Relaxed structures: MgZr2

In MgZr2, a fraction x of the Zr atoms was replaced by Hf. Every composition used one cell of 9 atoms with 6 of these sites, and the atoms and the lattice relaxed.

MgZr2 (C2/m), relaxed in PBEsol (our DFT code):
{"group": "C2/m", "cell": {"a": 5.508, "b": 3.196, "c": 7.943, "beta": 103.51}, "sites": [["Mg", "2a", 0, 0, 0], ["Zr", "4i", 0.2208, 0, 0.6579]]}

MgZr2 (C2/m), relaxed in mBEEF (VASP):
{"group": "C2/m", "cell": {"a": 5.59, "b": 3.227, "c": 7.952, "beta": 103.58}, "sites": [["Mg", "2a", 0, 0, 0], ["Zr", "4i", 0.2193, 0, 0.6576]]}

Mg3HfZr5 (Cm), relaxed in r2SCAN (our DFT code):
{"group": "Cm", "cell": {"a": 5.597, "b": 9.695, "c": 7.972, "beta": 103.56}, "sites": [["Hf", "2a", 0.2192, 0, 0.6576], ["Mg", "2a", 0.001, 0, 0.9991], ["Mg", "4b", 0.4992, 0.1661, 0.9996], ["Zr", "2a", 0.2835, 0.5, 0.3427], ["Zr", "4b", 0.2194, 0.3335, 0.6578], ["Zr", "4b", 0.2795, 0.1655, 0.3429]]}

Mg3Hf4Zr2 (P-1), relaxed in mBEEF (VASP):
{"group": "P-1", "cell": {"a": 5.51, "b": 5.514, "c": 7.854, "alpha": 96.72, "beta": 96.74, "gamma": 119.96}, "sites": [["Hf", "2i", 0.2177, 0.2153, 0.6549], ["Hf", "2i", 0.4454, 0.1121, 0.3452], ["Mg", "1a", 0, 0, 0], ["Mg", "2i", 0.3365, 0.6683, 0.9995], ["Zr", "2i", 0.1177, 0.4481, 0.3437]]}

Mg3Hf4Zr2 (P-1), relaxed in HSE06 (our DFT code):
{"group": "P-1", "cell": {"a": 5.582, "b": 5.584, "c": 7.906, "alpha": 96.77, "beta": 96.77, "gamma": 119.97}, "sites": [["Hf", "2i", 0.2182, 0.2167, 0.656], ["Hf", "2i", 0.4461, 0.1128, 0.3441], ["Mg", "1a", 0, 0, 0], ["Mg", "2i", 0.3348, 0.6674, 0.9998], ["Zr", "2i", 0.1163, 0.448, 0.3436]]}

Mg3Hf5Zr (Cm), relaxed in r2SCAN (our DFT code):
{"group": "Cm", "cell": {"a": 5.546, "b": 9.603, "c": 7.892, "beta": 103.55}, "sites": [["Hf", "2a", 0.3881, 0.5, 0.6564], ["Hf", "4b", 0.3841, 0.1679, 0.6564], ["Hf", "4b", 0.4481, 0.3333, 0.3443], ["Mg", "2a", 0.1677, 0.5, 0.9992], ["Mg", "4b", 0.1659, 0.1673, 0.9997], ["Zr", "2a", 0.4479, 0, 0.3438]]}

MgHf2 (C2/m), relaxed in PBEsol (our DFT code):
{"group": "C2/m", "cell": {"a": 5.479, "b": 3.164, "c": 7.819, "beta": 103.54}, "sites": [["Hf", "4i", 0.2187, 0, 0.6557], ["Mg", "2a", 0, 0, 0]]}

MgHf2 (C2/m), relaxed in mBEEF (VASP):
{"group": "C2/m", "cell": {"a": 5.474, "b": 3.16, "c": 7.807, "beta": 103.53}, "sites": [["Hf", "4i", 0.2181, 0, 0.6543], ["Mg", "2a", 0, 0, 0]]}

MgHf2 (C2/m), relaxed in r2SCAN (our DFT code):
{"group": "C2/m", "cell": {"a": 5.532, "b": 3.193, "c": 7.872, "beta": 103.55}, "sites": [["Hf", "4i", 0.2186, 0, 0.6559], ["Mg", "2a", 0, 0, 0]]}

MgHf2 (C2/m), relaxed in HSE06 (our DFT code):
{"group": "C2/m", "cell": {"a": 5.565, "b": 3.212, "c": 7.883, "beta": 103.62}, "sites": [["Hf", "4i", 0.2186, 0, 0.6557], ["Mg", "2a", 0, 0, 0]]}
